Sn8Si7C (R3m)

The starting structure is that of Si (Fd-3m), with 1/2 of the Si replaced by Sn and 1/16 of the Si replaced by C in one ordered arrangement.

How was it computed?
The geometry is from r2SCAN (our DFT code, 500 eV cutoff) under symmetry constraints. Values from PBEsol (our DFT code) follow a separate relaxation.

Computing times, on virtual CPUs of a shared AMD EPYC server
Method | k-points | One run
r2SCAN (our DFT code) | 8×8×8 | 3.4 min on 2 CPUs
r2SCAN (VASP) | 8×8×8 | not given
PBEsol (our DFT code) | 8×8×8 | 2.8 min on 2 CPUs
HSE06 (our DFT code) | 5×5×5 | 92 s on 8 CPUs
HISS (our DFT code) | 5×5×5 | 78 s on 8 CPUs
One run is the wall time to compute the 16-atom cell from scratch, at fixed geometry with those k-points, plus any analysis of its bands, orbitals and charges, which differs between methods.

The formation energy's elemental references include diamond-cubic C. The hardness isn't simulated, but is estimated as 0.151 times the shear modulus, by Teter's empirical rule. In tests on known covalent crystals, that was typically within 20% of the measured hardness, and at times 50% off. It leaves out the hardening of real samples by alloying, dopants and other defects.

Where are the atoms?
data_Sn8Si7C
_symmetry_space_group_name_H-M 'R3m'
_symmetry_Int_Tables_number 160
_cell_length_a 4.168
_cell_length_b 4.168
_cell_length_c 82.365
_cell_angle_alpha 90
_cell_angle_beta 90
_cell_angle_gamma 120
loop_
_atom_site_label
_atom_site_fract_x
_atom_site_fract_y
_atom_site_fract_z
C1 0 0 0.8457
Si1 0 0 0.3114
Si2 0 0 0.9354
Si3 0 0 0.2178
Si4 0 0 0.5593
Si5 0 0 0.4744
Si6 0 0 0.063
Si7 0 0 0.3398
Sn1 0 0 0.967
Sn2 0 0 0.5911
Sn3 0 0 0.1859
Sn4 0 0 0.819
Sn5 0 0 0.0943
Sn6 0 0 0.4432
Sn7 0 0 0.7186
Sn8 0 0 0.6842

What does the calculation predict?
Property | Method and value
Formation energy (eV/atom) | r2SCAN gives 0.323, PBEsol gives 0.313
Volume per atom (Å³) | r2SCAN gives 25.82, PBEsol gives 25.53
Bulk modulus (GPa) | PBEsol gives 63
Vickers hardness estimate (GPa) | PBEsol gives 5.1

It has no band gap in r2SCAN.

What is known of its stability?
At 0 K, r2SCAN finds no imaginary vibration at the zone centre, though the machine-learned potential PET-OMAD-S finds a vibration that is very soft or unstable. In r2SCAN it is unstable against its elements.